Relaxed structures: TaMoSe2Te2

A uniaxial stress strained TaMoSe2Te2 along [1-100]. Positive strain is tensile. Indices refer to the conventional cell of the ordered crystal (P-6m2). The atoms and the rest of the lattice relaxed, so that the only stress is the imposed one.

TaMoSe2Te2 (P-6m2), relaxed in optB88-vdW (CP2K):
{"group": "P-6m2", "cell": {"a": 3.541, "c": 13.779}, "sites": [["Mo", "1b", 0, 0, 0.5], ["Se", "2g", 0, 0, 0.1206], ["Ta", "1e", "2/3", "1/3", 0], ["Te", "2i", "2/3", "1/3", 0.366]]}

TaMoSe2Te2 (P-6m2), -2.4% uniaxial strain along [1-100], relaxed in rev-vdW-DF2 (VASP):
{"group": "Amm2", "cell": {"a": 13.537, "b": 3.506, "c": 5.891}, "sites": [["Mo", "2b", 0.5, 0, 0.3331], ["Se", "4c", 0.1242, 0, 0.3361], ["Ta", "2a", 0, 0, 0.0006], ["Te", "4c", 0.3631, 0, 0.997]]}

TaMoSe2Te2 (P-6m2), -2.4% uniaxial strain along [1-100], relaxed in optB88-vdW (CP2K):
{"group": "Amm2", "cell": {"a": 13.831, "b": 3.568, "c": 5.985}, "sites": [["Mo", "2b", 0.5, 0, 0.3317], ["Se", "4c", 0.1207, 0, 0.3375], ["Ta", "2a", 0, 0, 0.002], ["Te", "4c", 0.3657, 0, 0.9956]]}

TaMoSe2Te2 (P-6m2), -1.2% uniaxial strain along [1-100], relaxed in rev-vdW-DF2 (VASP):
{"group": "Amm2", "cell": {"a": 13.504, "b": 3.494, "c": 5.964}, "sites": [["Mo", "2b", 0.5, 0, 0.3331], ["Se", "4c", 0.1241, 0, 0.3348], ["Ta", "2a", 0, 0, 0.0004], ["Te", "4c", 0.3634, 0, 0.9985]]}

TaMoSe2Te2 (P-6m2), -1.2% uniaxial strain along [1-100], relaxed in optB88-vdW (CP2K):
{"group": "Amm2", "cell": {"a": 13.807, "b": 3.554, "c": 6.059}, "sites": [["Mo", "2b", 0.5, 0, 0.3334], ["Se", "4c", 0.1207, 0, 0.3345], ["Ta", "2a", 0, 0, 0.0001], ["Te", "4c", 0.3659, 0, 0.9988]]}

TaMoSe2Te2 (P-6m2), +1.2% uniaxial strain along [1-100], relaxed in rev-vdW-DF2 (VASP):
{"group": "Amm2", "cell": {"a": 13.404, "b": 3.474, "c": 6.109}, "sites": [["Mo", "2b", 0.5, 0, 0.6664], ["Se", "4c", 0.1242, 0, 0.6681], ["Ta", "2a", 0, 0, 0.0004], ["Te", "4c", 0.3635, 0, 0.9985]]}

TaMoSe2Te2 (P-6m2), +1.2% uniaxial strain along [1-100], relaxed in optB88-vdW (CP2K):
{"group": "Amm2", "cell": {"a": 13.743, "b": 3.53, "c": 6.206}, "sites": [["Mo", "2b", 0.5, 0, 0.6651], ["Se", "4c", 0.1205, 0, 0.6693], ["Ta", "2a", 0, 0, 0.0017], ["Te", "4c", 0.3661, 0, 0.9973]]}

TaMoSe2Te2 (P-6m2), +2.4% uniaxial strain along [1-100], relaxed in rev-vdW-DF2 (VASP):
{"group": "Amm2", "cell": {"a": 13.356, "b": 3.465, "c": 6.181}, "sites": [["Mo", "2b", 0.5, 0, 0.6662], ["Se", "4c", 0.1242, 0, 0.6693], ["Ta", "2a", 0, 0, 0.0008], ["Te", "4c", 0.3635, 0, 0.9972]]}

TaMoSe2Te2 (P-6m2), +2.4% uniaxial strain along [1-100], relaxed in optB88-vdW (CP2K):
{"group": "Amm2", "cell": {"a": 13.705, "b": 3.52, "c": 6.28}, "sites": [["Mo", "2b", 0.5, 0, 0.6648], ["Se", "4c", 0.1205, 0, 0.6706], ["Ta", "2a", 0, 0, 0.0023], ["Te", "4c", 0.3663, 0, 0.9958]]}

TaMoSe2Te2 (P-6m2), +2.4% uniaxial strain along [1-100], other dimensions held, relaxed in rev-vdW-DF2 (VASP):
{"group": "Amm2", "cell": {"a": 13.455, "b": 3.485, "c": 6.181}, "sites": [["Mo", "2b", 0.5, 0, 0.6663], ["Se", "4c", 0.1231, 0, 0.6688], ["Ta", "2a", 0, 0, 0.0007], ["Te", "4c", 0.3647, 0, 0.9977]]}

TaMoSe2Te2 (P-6m2), +2.4% uniaxial strain along [1-100], other dimensions held, relaxed in optB88-vdW (CP2K):
{"group": "Amm2", "cell": {"a": 13.787, "b": 3.541, "c": 6.28}, "sites": [["Mo", "2b", 0.5, 0, 0.6655], ["Se", "4c", 0.1196, 0, 0.6695], ["Ta", "2a", 0, 0, 0.0015], ["Te", "4c", 0.3672, 0, 0.997]]}
